Relaxed structures: SrSe2

One point defect at a time was put into SrSe2: Sr vacancy; Sr interstitial. The perfect cell has 24 atoms. Its lattice was held, and the atoms relaxed.

A neutral Sr vacancy in SrSe2 (C2/c), 24-atom cell, relaxed in r2SCAN:
23
Lattice="0 -9.5101 0 9.6402 0 0.0043 -4.3302 4.755 7.7118" pbc="T T T"
Se 6.141 -4.184 0.213
Se 1.388 -1.767 0.156
Se 6.291 -8.993 0.264
Se 1.379 -6.494 0.274
Sr 3.833 -7.705 1.871
Sr 8.447 -5.371 1.915
Sr -0.972 -0.616 1.945
Sr 3.642 -2.95 1.989
Se 1.184 -4.238 3.596
Se 6.096 -1.739 3.587
Se 1.334 0.571 3.647
Se 6.087 -6.522 3.704
Se -0.723 1.755 4.047
Se 4.009 -5.33 4.078
Se -0.748 -2.959 4.086
Se 4.047 -0.587 4.118
Sr -3.248 -4.083 5.784
Sr -3.248 0.597 5.784
Sr 1.572 2.963 5.786
Se 3.893 -2.959 7.486
Se -0.902 -0.587 7.454
Se 3.868 1.755 7.525
Se -0.864 4.181 7.494

A neutral Sr vacancy in SrSe2 (C2/c), 24-atom cell, relaxed in PBEsol:
23
Lattice="0 -9.3513 0 9.4466 0 0.0505 -4.2063 4.6756 7.6082" pbc="T T T"
Se 1.337 -1.768 0.16
Se 6.136 -8.847 0.286
Se 1.331 -6.418 0.3
Se 5.976 -4.186 0.255
Sr 3.762 -7.561 1.889
Sr -0.959 -0.565 1.887
Sr 8.303 -5.241 1.968
Sr 3.582 -2.885 1.966
Se 1.208 -4.171 3.569
Se 6.012 -1.742 3.554
Se 1.367 0.489 3.599
Se 6.006 -6.443 3.695
Se -0.707 1.733 4.007
Se 3.908 -5.208 4.073
Se -0.71 -2.829 4.089
Se 3.932 -0.567 4.13
Sr -3.155 -4.034 5.706
Sr -3.155 0.551 5.706
Sr 1.569 2.873 5.731
Se -0.794 -0.567 7.333
Se 3.847 -2.829 7.374
Se -0.771 4.143 7.39
Se 3.844 1.733 7.456

A neutral Sr interstitial in SrSe2 (C2/c), 24-atom cell, relaxed in r2SCAN:
25
Lattice="0 -9.5101 0 9.6402 0 0.0043 -4.3302 4.755 7.7118" pbc="T T T"
Se 6.154 -8.998 0.101
Se 1.309 -1.824 0.092
Se 1.258 -6.637 0.253
Se 8.743 -3.16 0.35
Sr 3.761 -7.634 1.777
Sr 3.841 -2.889 1.789
Sr 8.397 -5.552 1.937
Sr -1.001 -0.563 1.891
Se 1.289 -4.066 3.371
Se 6.35 -1.871 3.625
Se 1.403 0.644 3.685
Se 6.052 -6.602 3.774
Se 3.678 -5.125 4.011
Se 4.035 -0.718 3.969
Se -1.057 1.708 3.971
Se -0.87 -2.977 4.186
Sr 3.653 1.785 5.375
Sr 0.82 3.395 5.539
Sr 1.665 -1.849 5.731
Sr 6.361 -4.167 5.826
Sr -2.881 0.303 5.94
Se 4.051 -2.988 7.512
Se -0.495 -0.546 7.539
Se 1.774 0.768 7.645
Se -0.87 4.318 7.659

A neutral Sr interstitial in SrSe2 (C2/c), 24-atom cell, relaxed in PBEsol:
25
Lattice="0 -9.3513 0 9.4466 0 0.0505 -4.2063 4.6756 7.6082" pbc="T T T"
Se 1.278 -1.824 0.027
Se 6.026 -8.911 0.127
Se 1.242 -6.557 0.292
Se 8.526 -3.101 0.452
Sr 3.728 -7.515 1.837
Sr 3.788 -2.812 1.769
Sr -0.914 -0.518 1.872
Sr 8.233 -5.472 1.99
Se 1.306 -3.976 3.297
Se 6.252 -1.839 3.579
Se 1.438 0.625 3.682
Se 5.971 -6.509 3.769
Se -1.043 1.664 3.947
Se 3.634 -5.009 3.966
Se 3.938 -0.674 3.956
Se -0.858 -2.903 4.114
Sr 0.824 -5.997 5.422
Sr 3.627 1.81 5.385
Sr 1.638 -1.83 5.682
Sr 6.252 -4.097 5.755
Sr -2.835 0.237 5.84
Se 4.015 -2.912 7.436
Se -0.515 -0.58 7.483
Se 1.79 0.741 7.578
Se -0.807 4.289 7.565
